Relaxed structures: Zr4Si5Ge3

In Zr4Si5Ge3, every Zr atom was replaced by Sc, Ti or Hf. Each began in the structure of Zr4Si5Ge3, and the atoms and the lattice relaxed within its symmetry.

Zr4Si5Ge3 (Cm), relaxed in HSE06:
{"group": "Cm", "cell": {"a": 7.461, "b": 7.378, "c": 7.688, "beta": 104.04}, "sites": [["Ge", "2a", 0.0003, 0, 0.502], ["Ge", "2a", 0.1515, 0, 0.1091], ["Ge", "2a", 0.1529, 0.5, 0.1091], ["Si", "2a", 0.0001, 0.5, 0.5019], ["Si", "4b", 0.0966, 0.2497, 0.886], ["Si", "4b", 0.2504, 0.2499, 0.5004], ["Zr", "2a", 0.3205, 0.5, 0.7872], ["Zr", "2a", 0.3235, 0, 0.7872], ["Zr", "4b", 0.4286, 0.2483, 0.2153]]}

Sc4Si5Ge3 (Cm), relaxed in PBEsol:
{"group": "Cm", "cell": {"a": 7.533, "b": 7.384, "c": 7.479, "beta": 104.61}, "sites": [["Ge", "2a", 0.0012, 0, 0.5031], ["Ge", "2a", 0.1522, 0, 0.1104], ["Ge", "2a", 0.1535, 0.5, 0.1104], ["Sc", "2a", 0.3227, 0.5, 0.7969], ["Sc", "2a", 0.3254, 0, 0.7968], ["Sc", "4b", 0.4264, 0.2482, 0.2052], ["Si", "2a", 0.0016, 0.5, 0.5038], ["Si", "4b", 0.0954, 0.2497, 0.8827], ["Si", "4b", 0.2499, 0.2502, 0.5014]]}

Sc4Si5Ge3 (Cm), relaxed in HSE06:
{"group": "Cm", "cell": {"a": 7.558, "b": 7.405, "c": 7.631, "beta": 104.3}, "sites": [["Ge", "2a", 0.001, 0, 0.5041], ["Ge", "2a", 0.1513, 0, 0.1066], ["Ge", "2a", 0.1528, 0.5, 0.1059], ["Sc", "2a", 0.3218, 0.5, 0.7945], ["Sc", "2a", 0.325, 0, 0.7942], ["Sc", "4b", 0.427, 0.248, 0.2076], ["Si", "2a", 0.0017, 0.5, 0.5042], ["Si", "4b", 0.0965, 0.2495, 0.8881], ["Si", "4b", 0.2497, 0.2503, 0.4995]]}

Ti4Si5Ge3 (Cm), relaxed in r2SCAN:
{"group": "Cm", "cell": {"a": 7.141, "b": 7.195, "c": 7.182, "beta": 104.4}, "sites": [["Ge", "2a", 0.0003, 0, 0.5013], ["Ge", "2a", 0.1534, 0, 0.1159], ["Ge", "2a", 0.1545, 0.5, 0.1165], ["Si", "2a", 0.0003, 0.5, 0.5022], ["Si", "4b", 0.094, 0.2501, 0.8757], ["Si", "4b", 0.2509, 0.2499, 0.5029], ["Ti", "2a", 0.321, 0.5, 0.7904], ["Ti", "2a", 0.3245, 0, 0.7904], ["Ti", "4b", 0.4281, 0.2479, 0.2131]]}

Ti4Si5Ge3 (Cm), relaxed in PBEsol:
{"group": "Cm", "cell": {"a": 7.113, "b": 7.181, "c": 7.076, "beta": 104.56}, "sites": [["Ge", "2a", 0.0003, 0, 0.5011], ["Ge", "2a", 0.1542, 0, 0.1195], ["Ge", "2a", 0.1554, 0.5, 0.1201], ["Si", "2a", 0.0003, 0.5, 0.502], ["Si", "4b", 0.0932, 0.25, 0.8723], ["Si", "4b", 0.2509, 0.2499, 0.5031], ["Ti", "2a", 0.3216, 0.5, 0.7926], ["Ti", "2a", 0.3249, 0, 0.7925], ["Ti", "4b", 0.4275, 0.2479, 0.2107]]}

Ti4Si5Ge3 (Cm), relaxed in HSE06:
{"group": "Cm", "cell": {"a": 7.121, "b": 7.174, "c": 7.138, "beta": 104.45}, "sites": [["Ge", "2a", 0.0004, 0, 0.5013], ["Ge", "2a", 0.154, 0, 0.1183], ["Ge", "2a", 0.1553, 0.5, 0.119], ["Si", "2a", 0.0004, 0.5, 0.5021], ["Si", "4b", 0.0933, 0.25, 0.8732], ["Si", "4b", 0.2507, 0.2499, 0.5025], ["Ti", "2a", 0.3211, 0.5, 0.7912], ["Ti", "2a", 0.3245, 0, 0.7911], ["Ti", "4b", 0.4281, 0.2478, 0.2128]]}

Hf4Si5Ge3 (Cm), relaxed in PBEsol:
{"group": "Cm", "cell": {"a": 7.395, "b": 7.338, "c": 7.507, "beta": 104.27}, "sites": [["Ge", "2a", 0.0003, 0, 0.5016], ["Ge", "2a", 0.1522, 0, 0.1136], ["Ge", "2a", 0.1543, 0.5, 0.1135], ["Hf", "2a", 0.3207, 0.5, 0.7887], ["Hf", "2a", 0.3241, 0, 0.7889], ["Hf", "4b", 0.4281, 0.2479, 0.2135], ["Si", "2a", 0.0002, 0.5, 0.5018], ["Si", "4b", 0.0955, 0.2496, 0.8814], ["Si", "4b", 0.2505, 0.25, 0.501]]}

Hf4Si5Ge3 (Cm), relaxed in HSE06:
{"group": "Cm", "cell": {"a": 7.426, "b": 7.343, "c": 7.625, "beta": 104.11}, "sites": [["Ge", "2a", 0.0003, 0, 0.502], ["Ge", "2a", 0.1516, 0, 0.1109], ["Ge", "2a", 0.1536, 0.5, 0.1109], ["Hf", "2a", 0.32, 0.5, 0.7863], ["Hf", "2a", 0.3235, 0, 0.7864], ["Hf", "4b", 0.4289, 0.248, 0.2162], ["Si", "2a", 0.0001, 0.5, 0.502], ["Si", "4b", 0.0961, 0.2496, 0.884], ["Si", "4b", 0.2505, 0.2499, 0.5005]]}

Ti4Si5Ge3 (Cm), held on the lattice of Zr4Si5Ge3, relaxed in r2SCAN:
{"group": "Cm", "cell": {"a": 7.466, "b": 7.396, "c": 7.753, "beta": 103.93}, "sites": [["Ge", "2a", 0.0004, 0, 0.5021], ["Ge", "2a", 0.152, 0, 0.1108], ["Ge", "2a", 0.1532, 0.5, 0.1108], ["Si", "2a", 0.0003, 0.5, 0.5022], ["Si", "4b", 0.0956, 0.2499, 0.8819], ["Si", "4b", 0.2505, 0.25, 0.5014], ["Ti", "2a", 0.3176, 0.5, 0.7797], ["Ti", "2a", 0.3226, 0, 0.7801], ["Ti", "4b", 0.4308, 0.2473, 0.2239]]}

Ti4Si5Ge3 (Cm), held on the lattice of Zr4Si5Ge3, relaxed in PBEsol:
{"group": "Cm", "cell": {"a": 7.435, "b": 7.385, "c": 7.591, "beta": 104.18}, "sites": [["Ge", "2a", 0.0003, 0, 0.5015], ["Ge", "2a", 0.153, 0, 0.1156], ["Ge", "2a", 0.1545, 0.5, 0.1155], ["Si", "2a", 0.0003, 0.5, 0.502], ["Si", "4b", 0.0945, 0.2498, 0.8774], ["Si", "4b", 0.2507, 0.25, 0.5021], ["Ti", "2a", 0.3189, 0.5, 0.784], ["Ti", "2a", 0.3235, 0, 0.7842], ["Ti", "4b", 0.4296, 0.2474, 0.2191]]}

Ti4Si5Ge3 (Cm), held on the lattice of Zr4Si5Ge3, relaxed in HSE06:
{"group": "Cm", "cell": {"a": 7.458, "b": 7.381, "c": 7.689, "beta": 104.03}, "sites": [["Ge", "2a", 0.0004, 0, 0.5019], ["Ge", "2a", 0.1529, 0, 0.1148], ["Ge", "2a", 0.1542, 0.5, 0.1148], ["Si", "2a", 0.0001, 0.5, 0.502], ["Si", "4b", 0.0946, 0.2498, 0.8779], ["Si", "4b", 0.2506, 0.25, 0.5015], ["Ti", "2a", 0.3183, 0.5, 0.7815], ["Ti", "2a", 0.3229, 0, 0.7817], ["Ti", "4b", 0.4304, 0.2474, 0.2223]]}
